Orthorhombic Zr2TiPd3GeSi2 from first principles

Zr2TiPd3GeSi2 was derived from Ti3Pt3GeSi2 (Imm2; itself made from TiPtSi by substitution) by replacing Pt by Pd, then replacing 66.7% of the Ti by Zr in an ordered pattern.

The geometry is from r2SCAN (VASP, 500 eV cutoff) under symmetry constraints. Single-point runs followed with the hybrid HSE06 (VASP). Values from PBEsol (VASP) follow a separate relaxation.

Computing times, on virtual CPUs of a shared Intel Xeon server
Method | k-points | One run
r2SCAN (VASP) | 7×7×7 | 3.4 min on 4 CPUs
PBEsol (VASP) | 7×7×7 | 3.1 min on 2 CPUs
HSE06 (VASP) | 4×4×4 | 25 min on 16 CPUs
One run is the wall time to compute the 9-atom cell from scratch, at fixed geometry with those k-points, plus any analysis of its bands, orbitals and charges, which differs between methods.

Optical values are for the mean permittivity over polarisations, from direct transitions, broadened by 0.1 eV or more, and lack excitons, local fields and phonons. They have a k-mesh of their own (10×10×10), which can leave them a few per cent off. For HSE06 they come from the transitions of r2SCAN, all moved by the difference between the direct gaps, which can jump by a few tenths of an eV where that gap changes its k-point or its bands. The onset of absorption is not the band gap. In tests on known crystals, it was typically 23% too low in PBEsol and 8% too low in r2SCAN, but 9% too high with the hybrid HSE06.

The crystal is orthorhombic (Imm2). Its primitive cell in POSCAR format:
Zr2TiPd3GeSi2
1.0
-4.2567 0 0
0 0 -6.0282
2.1284 -6.39 -3.0141
Si Zr Ti Ge Pd
2 2 1 1 3
Direct
0.1656 0.8363 0.3311
0.8344 0.1674 0.6689
0.8338 0.667 0.6676
0.1662 0.3346 0.3324
0.5 0.9988 0
0.5 0.4941 0
0.6639 0.5971 0.3278
0 0.2297 0
0.3361 0.9249 0.6722

Band gap (eV): r2SCAN gives 0.81, HSE06 gives 0.99, PBEsol gives 0.74
Formation energy (eV/atom): r2SCAN gives −0.793, PBEsol gives −0.772
Volume per atom (Å³): r2SCAN gives 18.22, PBEsol gives 17.86
Onset of strong absorption (10 per μm), in eV: r2SCAN gives 1.65, HSE06 gives 1.86, PBEsol gives 1.50
Reflectance at 589 nm (%): r2SCAN gives 53.3, HSE06 gives 53.6, PBEsol gives 56.1

In r2SCAN the gap is indirect; the valence edge is mainly Ti d, Zr d and Pd p; the conduction edge is mainly Pd d, Zr d and Ti d.

At 0 K, the machine-learned potential SevenNet-l3i5 finds no imaginary vibration in a supercell of 36 atoms. Its r2SCAN energy of mixing from Ti3Pd3GeSi2 and Zr3Pd3GeSi2 in the Imm2 structure is +9 meV/atom.